Relaxed structures: BaSnHf2O6

A uniaxial stress strained BaSnHf2O6 along [100]. Positive strain is tensile. Indices refer to the conventional cell of the ordered crystal (Amm2). The atoms and the rest of the lattice relaxed, so that the only stress is the imposed one.

BaSnHf2O6 (Amm2), +0.5% uniaxial strain along [100], relaxed in PBE (GPAW):
{"group": "Amm2", "cell": {"a": 8.404, "b": 5.906, "c": 5.998}, "sites": [["Ba", "2b", 0.5, 0, 0.0152], ["Hf", "4c", 0.25, 0, 0.5147], ["O", "2a", 0, 0, 0.5629], ["O", "2b", 0.5, 0, 0.5254], ["O", "8f", 0.2505, 0.2386, 0.7889], ["Sn", "2a", 0, 0, 0.9253]]}

BaSnHf2O6 (Amm2), +1% uniaxial strain along [100], relaxed in PBE (GPAW):
{"group": "Amm2", "cell": {"a": 8.446, "b": 5.9, "c": 5.991}, "sites": [["Ba", "2b", 0.5, 0, 0.0155], ["Hf", "4c", 0.2501, 0, 0.5152], ["O", "2a", 0, 0, 0.5622], ["O", "2b", 0.5, 0, 0.5249], ["O", "8f", 0.2507, 0.2386, 0.789], ["Sn", "2a", 0, 0, 0.9249]]}

BaSnHf2O6 (Amm2), +1.5% uniaxial strain along [100], relaxed in PBE (GPAW):
{"group": "Amm2", "cell": {"a": 8.488, "b": 5.894, "c": 5.984}, "sites": [["Ba", "2b", 0.5, 0, 0.0157], ["Hf", "4c", 0.2503, 0, 0.5157], ["O", "2a", 0, 0, 0.5616], ["O", "2b", 0.5, 0, 0.5245], ["O", "8f", 0.2509, 0.2385, 0.7891], ["Sn", "2a", 0, 0, 0.9244]]}

BaSnHf2O6 (Amm2), +1.5% uniaxial strain along [100], other dimensions held, relaxed in PBE (GPAW):
{"group": "Amm2", "cell": {"a": 8.488, "b": 5.913, "c": 6.006}, "sites": [["Ba", "2b", 0.5, 0, 0.0152], ["Hf", "4c", 0.2504, 0, 0.5155], ["O", "2a", 0, 0, 0.5619], ["O", "2b", 0.5, 0, 0.525], ["O", "8f", 0.2509, 0.2387, 0.7894], ["Sn", "2a", 0, 0, 0.9233]]}
